Relaxed structures: WSeTe

One point defect at a time was put into WSeTe: Te-on-Se antisite; W vacancy; Te interstitial. The perfect cell has 24 atoms. Its lattice was held, and the atoms relaxed.

A neutral Te-on-Se antisite in WSeTe (P63mc), 24-atom cell, relaxed in r2SCAN+D3(BJ) (VASP):
{"group": "P3m1", "cell": {"a": 6.829, "c": 13.569}, "sites": [["Se", "1c", "2/3", "1/3", 0.3766], ["Se", "3d", 0.1664, 0.3328, 0.3764], ["Se", "3d", 0.5003, 0.0005, 0.8722], ["Te", "1a", 0, 0, 0.6195], ["Te", "1a", 0, 0, 0.8865], ["Te", "1c", "2/3", "1/3", 0.1205], ["Te", "3d", 0.1674, 0.3348, 0.121], ["Te", "3d", 0.5006, 0.0012, 0.615], ["W", "1a", 0, 0, 0.2573], ["W", "1c", "2/3", "1/3", 0.753], ["W", "3d", 0.17, 0.34, 0.7529], ["W", "3d", 0.5002, 0.0005, 0.2581]]}

A neutral Te-on-Se antisite in WSeTe (P63mc), 24-atom cell, relaxed in rev-vdW-DF2 (VASP):
{"group": "P3m1", "cell": {"a": 6.835, "c": 13.567}, "sites": [["Se", "1c", "2/3", "1/3", 0.3783], ["Se", "3d", 0.1664, 0.3327, 0.3781], ["Se", "3d", 0.5002, 0.0005, 0.8737], ["Te", "1a", 0, 0, 0.6176], ["Te", "1a", 0, 0, 0.8879], ["Te", "1c", "2/3", "1/3", 0.1189], ["Te", "3d", 0.1674, 0.3348, 0.1195], ["Te", "3d", 0.5006, 0.0012, 0.6133], ["W", "1a", 0, 0, 0.2574], ["W", "1c", "2/3", "1/3", 0.753], ["W", "3d", 0.17, 0.3399, 0.7528], ["W", "3d", 0.5003, 0.0005, 0.2582]]}

A neutral W vacancy in WSeTe (P63mc), 24-atom cell, relaxed in r2SCAN+D3(BJ) (VASP):
{"group": "P3m1", "cell": {"a": 6.829, "c": 13.569}, "sites": [["Se", "1a", 0, 0, 0.3709], ["Se", "1b", "1/3", "2/3", 0.8705], ["Se", "3d", 0.0015, 0.5008, 0.3712], ["Se", "3d", 0.3106, 0.1553, 0.877], ["Te", "1a", 0, 0, 0.1169], ["Te", "1b", "1/3", "2/3", 0.6461], ["Te", "3d", 0.3414, 0.1707, 0.6119], ["Te", "3d", 0.5003, 0.0005, 0.115], ["W", "1b", "1/3", "2/3", 0.2517], ["W", "3d", 0.3345, 0.1673, 0.2527], ["W", "3d", 0.5246, 0.0492, 0.7682]]}

A neutral W vacancy in WSeTe (P63mc), 24-atom cell, relaxed in rev-vdW-DF2 (VASP):
{"group": "P3m1", "cell": {"a": 6.835, "c": 13.567}, "sites": [["Se", "1b", "1/3", "2/3", 0.3723], ["Se", "1c", "2/3", "1/3", 0.8716], ["Se", "3d", 0.1785, 0.357, 0.8786], ["Se", "3d", 0.335, 0.1675, 0.3728], ["Te", "1b", "1/3", "2/3", 0.1154], ["Te", "1c", "2/3", "1/3", 0.6443], ["Te", "3d", 0.1635, 0.327, 0.6108], ["Te", "3d", 0.3328, 0.1664, 0.1132], ["W", "1c", "2/3", "1/3", 0.2516], ["W", "3d", 0.1659, 0.3318, 0.2527], ["W", "3d", 0.2847, 0.1424, 0.768]]}

A neutral Te interstitial in WSeTe (P63mc), 24-atom cell, relaxed in r2SCAN+D3(BJ) (VASP):
25
Lattice="6.8287 0 0 -3.4143 5.9138 0 0 0 13.5686" pbc="T T T"
Te 1.71 1.296 1.672
Te 0.07 4.298 1.757
Te 3.351 4.298 1.757
Te 5.125 1.279 1.879
W 0.059 2.308 3.583
W 3.362 2.308 3.583
W -1.704 5.238 3.56
W 1.71 5.225 3.691
Se 1.71 1.267 5.177
Se 5.125 1.346 5.165
Se -0.023 4.239 5.205
Se 3.443 4.239 5.205
Te -0.006 1.905 8.026
Te 3.427 1.905 8.026
Te 1.71 4.863 8.039
Te -1.704 4.809 8.1
W 1.71 0.917 9.82
W 5.125 0.894 9.889
W 0.062 3.844 9.907
W 3.358 3.844 9.907
Se 0.061 1.844 11.437
Se 3.36 1.844 11.437
Se 1.71 4.865 11.55
Te -1.704 4.838 11.695
Se 5.125 2.854 13.451

A neutral Te interstitial in WSeTe (P63mc), 24-atom cell, relaxed in rev-vdW-DF2 (VASP):
25
Lattice="6.8351 0 0 -3.4176 5.9194 0 0 0 13.5672" pbc="T T T"
Te 1.712 1.221 1.662
Te 5.13 1.177 1.849
Te 0.073 4.224 1.764
Te 3.351 4.224 1.764
W 0.048 2.222 3.596
W 3.376 2.222 3.596
W -1.706 5.169 3.581
W 1.712 5.155 3.727
Se 1.712 1.197 5.211
Se 5.13 1.268 5.207
Se -0.028 4.159 5.239
Se 3.452 4.159 5.239
Te -0.008 1.986 7.993
Te 3.432 1.986 7.993
Te 1.712 4.941 7.998
Te -1.706 4.895 8.056
W 1.712 0.994 9.797
W 5.13 0.965 9.872
W 0.057 3.935 9.891
W 3.367 3.935 9.891
Se 0.061 1.926 11.434
Se 3.363 1.926 11.434
Se 1.712 4.944 11.56
Te -1.706 4.931 11.713
Se 5.13 2.878 13.435
